Monoclinic SrCaCo4Ga2B2 from first principles

SrCaCo4Ga2B2 was modelled from SrRh2Ga2 (Fddd) by replacing Rh by Co, then making a 1 + 1 superlattice of Sr and Ca (010) planes, then replacing 50% of the Ga by B in an ordered pattern.

The geometry is from r2SCAN (our DFT code, 500 eV cutoff) under symmetry constraints. Single-point runs followed with the hybrid HSE06 (our DFT code). Values from PBEsol (our DFT code) and the machine-learned potential MACE-MPA-0 follow a separate relaxation.

Computing times, on virtual CPUs of a shared AMD EPYC server
Method | k-points | One run
r2SCAN (our DFT code) | 7×7×7 | 3.7 min on 1 CPU
r2SCAN (GPAW) | 7×7×7 | not given
PBEsol (our DFT code) | 7×7×7 | 2.4 min on 1 CPU
r2SCAN (our DFT code, second run) | 7×7×7 | 2 min on 1 CPU
SCAN+rVV10 (VASP) | 7×7×7 | not given
r2SCAN0 (VASP) | 3×3×3 | not given
HSE06 (our DFT code) | 7×7×7 | 4.2 min on 8 CPUs
MACE-MPA-0 | n/a | under 1 s on 1 CPU
One run is the wall time to compute the 10-atom cell from scratch, at fixed geometry with those k-points, plus any analysis of its bands, orbitals and charges, which differs between methods. Semilocal runs correct the energies, forces and stresses of r2SCAN0 (VASP) for a coarse k-mesh, and a single run's time leaves them out.

The properties listed below are for a state with no moment on Co.

The crystal is monoclinic (C2). Its primitive cell in extended XYZ format, in Å:
10
Lattice="-2.3744 5.3185 0 -1.1872 2.6592 4.6677 3.8454 4.8786 0" pbc="T T T"
B -0.452 7.758 0.703
B -1.187 2.659 3.053
Ga -2.374 5.318 1.72
Ga -0.452 7.758 4.084
Ca 0.736 5.099 2.419
Sr -1.187 2.659 0.063
Co 0.842 8.101 2.245
Co 1.508 6.805 4.57
Co -1.746 7.415 2.245
Co -2.411 8.711 4.57

Property | Method and value
Band gap (eV) | r2SCAN gives 0.00, HSE06 gives 0.36, PBEsol gives 0.00
Formation energy (eV/atom) | r2SCAN gives −0.092, PBEsol gives −0.174, MACE-MPA-0 gives −0.160
Volume per atom (Å³) | r2SCAN gives 14.95, PBEsol gives 14.64, MACE-MPA-0 gives 15.34
Bulk modulus (GPa) | MACE-MPA-0 gives 101

It has no band gap in r2SCAN.

At 0 K, MACE-MPA-0 finds no imaginary vibration in a supercell of 80 atoms.